Relaxed structures: Ta2Si

In Ta2Si, every Ta atom was replaced by Ti, Nb, Mo or W. Each began in the structure of Ta2Si, and the atoms and the lattice relaxed within its symmetry.

Ti2Si (I4/mcm), relaxed in r2SCAN-L (VASP):
{"group": "I4/mcm", "cell": {"a": 6.133, "c": 4.916}, "sites": [["Si", "4a", 0, 0, 0.25], ["Ti", "8h", 0.1541, 0.3459, 0]]}

Nb2Si (I4/mcm), relaxed in r2SCAN-L (VASP):
{"group": "I4/mcm", "cell": {"a": 6.181, "c": 5.122}, "sites": [["Nb", "8h", 0.1635, 0.3365, 0.5], ["Si", "4a", 0, 0, 0.25]]}

Mo2Si (I4/mcm), held on the lattice of Ta2Si, relaxed in r2SCAN (our DFT code):
{"group": "I4/mcm", "cell": {"a": 6.171, "c": 5.045}, "sites": [["Mo", "8h", 0.1569, 0.3431, 0.5], ["Si", "4a", 0, 0, 0.25]]}

Mo2Si (I4/mcm), held on the lattice of Ta2Si, relaxed in PBEsol (our DFT code):
{"group": "I4/mcm", "cell": {"a": 6.139, "c": 5.037}, "sites": [["Mo", "8h", 0.1563, 0.3437, 0.5], ["Si", "4a", 0, 0, 0.25]]}

Mo2Si (I4/mcm), held on the lattice of Ta2Si, relaxed in r2SCAN-L (VASP):
{"group": "I4/mcm", "cell": {"a": 6.178, "c": 5.053}, "sites": [["Mo", "8h", 0.1564, 0.3436, 0.5], ["Si", "4a", 0, 0, 0.25]]}

Mo2Si (I4/mcm), held on the lattice of Ta2Si, relaxed in r2SCAN+SOC (our DFT code):
{"group": "I4/mcm", "cell": {"a": 6.167, "c": 5.048}, "sites": [["Mo", "8h", 0.1571, 0.3429, 0.5], ["Si", "4a", 0, 0, 0.25]]}

Mo2Si (I4/mcm), held on the lattice of Ta2Si, relaxed in HSE06 (our DFT code):
{"group": "I4/mcm", "cell": {"a": 6.172, "c": 5.04}, "sites": [["Mo", "8h", 0.1571, 0.3429, 0.5], ["Si", "4a", 0, 0, 0.25]]}
